Relaxed structures: CaZnSn

The outermost plane of Ca on both faces of a (001) film of CaZnSn was replaced by Cd, Ba or La. The film has 12 atoms in its cell. They relaxed, at the in-plane lattice that an earlier step gave it.

A (001) film of CaZnSn, about 8 Å thick (on the ordered crystal's own axes), relaxed in PBEsol:
12
Lattice="7.5071 0 0 0 4.6303 0 0 0 20.317" pbc="T T F"
Ca 3.625 3.473 6.705
Sn 1.564 1.158 7.278
Zn 6.448 1.158 7.671
Zn 1.227 3.473 8.76
Sn 5.881 3.473 8.933
Ca 3.776 1.158 9.681
Ca 0.022 1.158 10.636
Sn 2.128 3.473 11.384
Zn 4.98 3.473 11.557
Zn 2.695 1.158 12.646
Sn 5.317 1.158 13.039
Ca 7.379 3.473 13.612

A (001) film of CaZnSn, about 8 Å thick (on the ordered crystal's own axes), with Cd for the outermost Ca, relaxed in PBEsol:
12
Lattice="7.5071 0 0 0 4.6303 0 0 0 19.9073" pbc="T T F"
Sn 1.671 1.158 6.98
Cd 3.384 3.473 7.101
Zn 6.652 1.158 7.511
Sn 5.857 3.473 8.587
Zn 1.19 3.473 8.723
Ca 3.767 1.158 9.441
Ca 0.014 1.158 10.466
Zn 4.943 3.473 11.184
Sn 2.103 3.473 11.32
Zn 2.899 1.158 12.397
Cd 7.138 3.473 12.807
Sn 5.425 1.158 12.928

A (001) film of CaZnSn, about 8 Å thick (on the ordered crystal's own axes), with La for the outermost Ca, relaxed in PBEsol:
12
Lattice="7.5071 0 0 0 4.6303 0 0 0 19.9073" pbc="T T F"
La 3.797 3.473 6.253
Sn 1.933 1.158 7.187
Zn 5.498 1.158 7.281
Zn 1.394 3.473 8.51
Sn 6.057 3.473 8.6
Ca 3.842 1.158 9.798
Ca 0.089 1.158 10.109
Sn 2.303 3.473 11.307
Zn 5.148 3.473 11.398
Zn 1.745 1.158 12.627
Sn 5.686 1.158 12.72
La 0.043 3.473 13.654
